Relaxed structures: ReNCl4

One point defect at a time was put into ReNCl4: Cl-on-N antisite; Cl vacancy; Re vacancy. The perfect cell has 24 atoms. Its lattice was held, and the atoms relaxed.

A neutral Cl-on-N antisite in ReNCl4 (I4), 24-atom cell, spin-polarized, relaxed in rev-vdW-DF2 (VASP):
24
Lattice="0 0 -7.9812 0 8.2086 0 8.2086 0 0" pbc="T T T"
Re 8.182 8.15 -7.976
Cl 2.192 7.514 -7.906
Cl 5.994 0.626 -7.769
N 4.091 4.064 -7.734
Cl 7.572 6.041 -7.395
Re 4.087 4.047 -6.038
Cl 0.334 0.803 -5.76
Cl 3.506 1.844 -5.691
Cl 6.293 3.449 -5.698
Cl 1.866 4.603 -5.695
Cl 4.639 6.27 -5.711
Cl 7.561 6.041 -4.118
Cl 5.976 0.611 -3.744
N 4.093 4.097 -3.743
Cl 2.179 7.517 -3.609
Re 8.17 8.157 -3.547
Cl 0.598 2.153 -3.237
Re 4.099 4.11 -2.046
N 8.076 7.941 -1.769
Cl 3.542 1.9 -1.719
Cl 6.313 3.546 -1.701
Cl 1.911 4.741 -1.704
Cl 4.738 6.301 -1.697
Cl 0.632 2.147 -0.298

A neutral Re vacancy in ReNCl4 (I4), 24-atom cell, spin-polarized, relaxed in rev-vdW-DF2 (VASP):
23
Lattice="0 0 -7.9812 0 8.2086 0 8.2086 0 0" pbc="T T T"
N 3.962 4.169 -7.778
Cl 6.082 0.625 -7.568
Cl 7.571 6.027 -7.635
Cl 2.177 7.512 -7.614
Cl 0.686 2.119 -7.539
Re 4.068 4.125 -6.086
Cl 6.297 3.638 -5.954
Cl 3.612 1.885 -5.71
Cl 4.563 6.343 -5.687
Cl 1.846 4.546 -5.61
N 0.351 7.339 -4.739
Cl 1.895 7.442 -4.067
Cl 7.619 6.151 -3.984
Cl 6.554 1.294 -3.827
Cl 0.107 2.251 -3.783
N 4.163 4.106 -3.783
Re 4.068 4.144 -2.09
Cl 1.829 4.623 -1.858
Cl 3.569 1.901 -1.773
Cl 4.557 6.394 -1.818
N 0.037 8.202 -1.714
Cl 6.254 3.676 -1.558
Re 0.027 8.187 -0.047
